Orthorhombic Au3PO6 from first principles

This crystal was built from Cu3BiO6 (Cmmm) by replacing Cu by Au, then replacing Bi by P.

Structure relaxed by r2SCAN in the program VASP. Also run on that structure: the hybrid HSE06 (VASP).

Computing times, on virtual CPUs of a shared Intel Xeon server
Method | k-points | One run
r2SCAN (VASP) | 6×6×9 | not given
r2SCAN (GPAW) | 6×6×9 | 4 min on 8 CPUs
MS-B86bl (VASP) | 6×6×9 | not given
HSE06 (VASP) | 6×6×10 | not given
One run is the wall time to compute the 10-atom cell from scratch, at fixed geometry with those k-points, plus any analysis of its bands, orbitals and charges, which differs between methods. HSE06 (VASP) takes its exact exchange from every second k-point along each axis.

The cell's proportions changed by 44% as it relaxed. A machine-learned potential finds that this structure, once disturbed, distorts and gains at least 332 meV per atom. The formation energy's elemental references include orthorhombic P. HSE06 tends to make a metal's bands too wide and its moments too large, so a GGA is often nearer to measurement. The density of states is a broadened average over interpolated bands, and can be 20% or more from the value at the Fermi level itself.

data_Au3PO6
_symmetry_space_group_name_H-M 'Cmmm'
_symmetry_Int_Tables_number 65
_cell_length_a 8.119
_cell_length_b 11.281
_cell_length_c 2.829
_cell_angle_alpha 90
_cell_angle_beta 90
_cell_angle_gamma 90
loop_
_atom_site_label
_atom_site_fract_x
_atom_site_fract_y
_atom_site_fract_z
O1 0 0.0954 0.5
O2 0.3056 0.1264 0
Au1 0 0.5 0
Au2 0.25 0.25 0.5
P1 0 0 0

Formation energy (eV/atom): r2SCAN gives −0.208
Volume per atom (Å³): r2SCAN gives 12.95
Density of states at E_F (states/eV per atom): r2SCAN gives 0.26, HSE06 gives 0.14

It has no band gap in r2SCAN, and the states at the Fermi level are mainly Au d and O p. It has none in HSE06 either. In GPAW, r2SCAN gives a formation energy of −0.095 eV/atom. With 7×7×12 k-points in place of 6×6×9, r2SCAN gives a density of states at E_F of 0.32 states/eV per atom. The machine-learned potential SevenNet-l3i5 has no result, as it relaxes the crystal to another structure.